Relaxed structures: MoP

Biaxial strain was applied to MoP in the (0001) plane. Positive strain is tensile. The atoms and the rest of the lattice relaxed, so that the only stress is the imposed one.

MoP (P-6m2), -0.8% biaxial strain in the (0001) plane, relaxed in PBE (VASP):
{"group": "P-6m2", "cell": {"a": 3.215, "c": 3.211}, "sites": [["Mo", "1e", "2/3", "1/3", 0], ["P", "1b", 0, 0, 0.5]]}

MoP (P-6m2), -1.6% biaxial strain in the (0001) plane, relaxed in PBE (VASP):
{"group": "P-6m2", "cell": {"a": 3.189, "c": 3.227}, "sites": [["Mo", "1e", "2/3", "1/3", 0], ["P", "1b", 0, 0, 0.5]]}

MoP (P-6m2), -2.4% biaxial strain in the (0001) plane, relaxed in PBE (VASP):
{"group": "P-6m2", "cell": {"a": 3.163, "c": 3.246}, "sites": [["Mo", "1e", "2/3", "1/3", 0], ["P", "1b", 0, 0, 0.5]]}

MoP (P-6m2), -2.4% biaxial strain in the (0001) plane, other dimensions held, relaxed in PBE (VASP):
{"group": "P-6m2", "cell": {"a": 3.163, "c": 3.195}, "sites": [["Mo", "1e", "2/3", "1/3", 0], ["P", "1b", 0, 0, 0.5]]}
